Computed properties of Hf2TiSi3 (P-3m1)

Hf2TiSi3 was built from Hf2TiC3 (P-3m1; itself made from HfC by substitution) by replacing C by Si.

Method
The DFT code relaxed the cell in PBEsol, with the DFT code's soft PAW datasets, plane waves to 420 eV, Gaussian smearing of 0.1 eV. A copy was also relaxed with the machine-learned potential PET-MAD-S 1.6.

Computing times, on virtual CPUs of a shared Intel Xeon (Granite Rapids) server
Method | k-points | One run
PBEsol | 11×11×4 | 36 s on 1 CPU
r2SCAN | 11×11×4 | 23 s on 1 CPU
PET-MAD-S 1.6 | n/a | under 1 s on 1 CPU
One run is the wall time to compute the 6-atom cell from scratch, at fixed geometry with those k-points, plus any analysis of its bands, orbitals and charges, which differs between methods.

PBEsol: This metal's shear constants change too much with the k-mesh or smearing to give. The plasma energy is the unscreened one, from the bands' slopes on the Fermi surface, which was sampled on a fine grid of its own, and not on the k-mesh. It is not the plasmon's energy, which is shifted by transitions between bands. Among metals that have been measured, Drude fits to optical data mostly come within 10% of such values for simple and noble metals. They are up to about 40% lower for transition metals and their compounds, and lower still for strongly correlated ones. The mean over directions is a root mean square. Spin-orbit coupling can matter with Hf: in tests on metals with 5d elements, it lowered the plasma energy by 5% typically and 17% at most. The resistivity is only the part that phonons cause in a perfect, ordered crystal, by the Boltzmann equation with harmonic phonons and no thermal expansion. In tests, half of 39 compounds measured 1.2 to 2 times PBEsol's, in part from their defects. A third measured more, carbides often several times as much, and a few somewhat less. Spin-orbit coupling is left out, and can matter with Hf: in tests with Ta, W, Re, Ir and Pt, leaving it out put the resistivity 4 to 36% low. The mean over directions is the inverse of the mean conductivity, and is near a polycrystal's value.

Structure
The crystal is trigonal (P-3m1). Its primitive cell in fractional coordinates:
a, b, c = 3.778, 3.778, 8.554 Å; α, β, γ = 90°, 90°, 120°
Si 0.3333 0.6667 0.8498
Si 0 0 0.5
Si 0.6667 0.3333 0.1502
Ti 0 0 0
Hf 0.6667 0.3333 0.6731
Hf 0.3333 0.6667 0.3269

Stability
At 0 K, PBEsol finds no imaginary vibration in a supercell of 108 atoms, though PET-MAD-S 1.6 finds it unstable, with imaginary vibration in a supercell of 24 atoms (down to 42i cm⁻¹).

Properties
Property | Method and value
Formation energy (eV/atom) | PBEsol gives −0.564, PET-MAD-S 1.6 gives −0.550
Volume per atom (Å³) | PBEsol gives 17.63, PET-MAD-S 1.6 gives 17.88
Resistivity from phonons at 300 K (mean over directions), in μΩ cm | PBEsol gives 20.5
Drude plasma energy (mean over directions), in eV | PBEsol gives 2.54

It has no band gap in PBEsol, and the states at the Fermi level are mainly Hf d and Ti d.